Relaxed structures: Fe3Ni5

In Fe3Ni5, every Fe atom was replaced by Ru or Pd. Each began in the structure of Fe3Ni5, and the atoms and the lattice relaxed within its symmetry.

Fe3Ni5 (Cmmm), spin-polarized, relaxed in PBEsol (VASP):
{"group": "Cmmm", "cell": {"a": 6.986, "b": 7.018, "c": 3.487}, "sites": [["Fe", "2a", 0, 0, 0], ["Fe", "4h", 0.2479, 0.5, 0.5], ["Ni", "2b", 0, 0.5, 0], ["Ni", "4e", 0.25, 0.25, 0], ["Ni", "4j", 0, 0.2492, 0.5]]}

Pd3Ni5 (Cmmm), spin-polarized, relaxed in r2SCAN (VASP):
{"group": "Cmmm", "cell": {"a": 7.22, "b": 7.42, "c": 3.695}, "sites": [["Ni", "2b", 0, 0.5, 0], ["Ni", "4e", 0.25, 0.25, 0], ["Ni", "4h", 0.2492, 0.5, 0.5], ["Pd", "2a", 0, 0, 0], ["Pd", "4j", 0, 0.2606, 0.5]]}

Ru3Ni5 (Cmmm), held on the lattice of Fe3Ni5, relaxed in PBEsol (VASP):
{"group": "Cmmm", "cell": {"a": 6.987, "b": 7.018, "c": 3.487}, "sites": [["Ni", "2b", 0, 0.5, 0], ["Ni", "4e", 0.25, 0.25, 0], ["Ni", "4j", 0, 0.2525, 0.5], ["Ru", "2a", 0, 0, 0], ["Ru", "4h", 0.2465, 0.5, 0.5]]}

Ru3Ni5 (Cmmm), held on the lattice of Fe3Ni5, relaxed in r2SCAN (VASP):
{"group": "Cmmm", "cell": {"a": 7.064, "b": 7.108, "c": 3.511}, "sites": [["Ni", "2b", 0, 0.5, 0], ["Ni", "4e", 0.25, 0.25, 0], ["Ni", "4h", 0.2462, 0.5, 0.5], ["Ru", "2a", 0, 0, 0], ["Ru", "4j", 0, 0.2524, 0.5]]}
